Computed properties of Ti6AlGaN2 (Amm2)

Ti6AlGaN2 was modelled from Zr3AlN (Cmcm) by replacing 50% of the Al by Ga in an ordered pattern, then replacing Zr by Ti.

Structure relaxed by r2SCAN in the program VASP. Relaxed separately: PBEsol (Quantum ESPRESSO) and the machine-learned potential SevenNet-0.

Computing times, on virtual CPUs of a shared Intel Xeon server
Method | k-points | One run
r2SCAN (VASP) | 10×10×4 | not given
PBEsol (Quantum ESPRESSO) | 10×10×4 | 5.1 min on 16 CPUs
MS1 (VASP) | 10×10×4 | not given
SevenNet-0 | n/a | under 1 s on 1 CPU
One run is the wall time to compute the 10-atom cell from scratch, at fixed geometry with those k-points, plus any analysis of its bands, orbitals and charges, which differs between methods.

The density of states is a broadened average over interpolated bands, and can be 20% or more from the value at the Fermi level itself.

The crystal is orthorhombic, Amm2 (No. 38), with a = 8.339 Å, b = 3.082 Å, c = 10.674 Å. Its sites are N 4c (0.251, 0, 0.9998); Ga 2b (1/2, 0, 0.7470); Al 2a (0, 0, 0.2521); Ti 2b (1/2, 0, 0.0399), 2a (0, 0, 0.9627), 4c (0.291, 0, 0.3740), 4c (0.213, 0, 0.6254).

At 0 K, SevenNet-0 finds no imaginary vibration in a supercell of 80 atoms.

Formation energy (eV/atom): r2SCAN gives −1.151, PBEsol gives −1.141, SevenNet-0 gives −1.059
Volume per atom (Å³): r2SCAN gives 13.72, PBEsol gives 13.42, SevenNet-0 gives 14.07
Bulk modulus (GPa): SevenNet-0 gives 132
Density of states at E_F (states/eV per atom): r2SCAN gives 0.56, PBEsol gives 0.60

It has no band gap in r2SCAN, and the states at the Fermi level are mainly Ti d.